Relaxed structures: CaAu7

One point defect at a time was put into CaAu7: Ca-on-Au antisite (next to 12 Au); Ca-on-Au antisite (next to 10 Au and 2 Ca); Au interstitial. The perfect cell has 32 atoms. Its lattice was held, and the atoms relaxed.

A neutral Ca-on-Au antisite (next to 12 Au) in CaAu7 (Fm-3m), 32-atom cell, relaxed in r2SCAN:
{"group": "Pm-3m", "cell": {"a": 8.383}, "sites": [["Au", "3d", 0, 0, 0.5], ["Au", "12i", 0, 0.2493, 0.2493], ["Au", "12j", 0.2468, 0.2468, 0.5], ["Ca", "1a", 0, 0, 0], ["Ca", "1b", 0.5, 0.5, 0.5], ["Ca", "3c", 0, 0.5, 0.5]]}

A neutral Ca-on-Au antisite (next to 12 Au) in CaAu7 (Fm-3m), 32-atom cell, relaxed in PBEsol:
{"group": "Pm-3m", "cell": {"a": 8.29}, "sites": [["Au", "3d", 0, 0, 0.5], ["Au", "12i", 0, 0.2493, 0.2493], ["Au", "12j", 0.247, 0.247, 0.5], ["Ca", "1a", 0, 0, 0], ["Ca", "1b", 0.5, 0.5, 0.5], ["Ca", "3c", 0, 0.5, 0.5]]}

A neutral Ca-on-Au antisite (next to 10 Au and 2 Ca) in CaAu7 (Fm-3m), 32-atom cell, relaxed in r2SCAN:
{"group": "Cmmm", "cell": {"a": 11.855, "b": 11.855, "c": 8.383}, "sites": [["Au", "2a", 0, 0, 0], ["Au", "2c", 0, 0.5, 0.5], ["Au", "2d", 0, 0, 0.5], ["Au", "4e", 0.25, 0.25, 0], ["Au", "4f", 0.25, 0.25, 0.5], ["Au", "4h", 0.2489, 0, 0.5], ["Au", "4i", 0, 0.2493, 0], ["Au", "16r", 0.1224, 0.1268, 0.2541], ["Au", "16r", 0.1305, 0.3762, 0.2482], ["Ca", "2b", 0, 0.5, 0], ["Ca", "4g", 0.2363, 0, 0], ["Ca", "4j", 0, 0.2548, 0.5]]}

A neutral Ca-on-Au antisite (next to 10 Au and 2 Ca) in CaAu7 (Fm-3m), 32-atom cell, relaxed in PBEsol:
{"group": "Cmmm", "cell": {"a": 11.724, "b": 11.724, "c": 8.29}, "sites": [["Au", "2a", 0, 0, 0], ["Au", "2c", 0, 0.5, 0.5], ["Au", "2d", 0, 0, 0.5], ["Au", "4e", 0.25, 0.25, 0], ["Au", "4f", 0.25, 0.25, 0.5], ["Au", "4h", 0.2486, 0, 0.5], ["Au", "4i", 0, 0.2496, 0], ["Au", "16r", 0.1229, 0.1264, 0.2529], ["Au", "16r", 0.1295, 0.3757, 0.2497], ["Ca", "2b", 0, 0.5, 0], ["Ca", "4g", 0.2382, 0, 0], ["Ca", "4j", 0, 0.2534, 0.5]]}

A neutral Au interstitial in CaAu7 (Fm-3m), 32-atom cell, relaxed in r2SCAN:
{"group": "P-43m", "cell": {"a": 8.383}, "sites": [["Au", "1b", 0.5, 0.5, 0.5], ["Au", "4e", 0.2624, 0.2624, 0.2624], ["Au", "6f", 0, 0, 0.241], ["Au", "6g", 0.1852, 0.5, 0.5], ["Au", "12h", 0, 0.2299, 0.5], ["Ca", "4e", 0.257, 0.257, 0.743]]}

A neutral Au interstitial in CaAu7 (Fm-3m), 32-atom cell, relaxed in PBEsol:
{"group": "P-43m", "cell": {"a": 8.29}, "sites": [["Au", "1b", 0.5, 0.5, 0.5], ["Au", "4e", 0.26, 0.26, 0.26], ["Au", "6f", 0, 0, 0.2416], ["Au", "6g", 0.1864, 0.5, 0.5], ["Au", "12h", 0, 0.2307, 0.5], ["Ca", "4e", 0.2567, 0.2567, 0.7433]]}
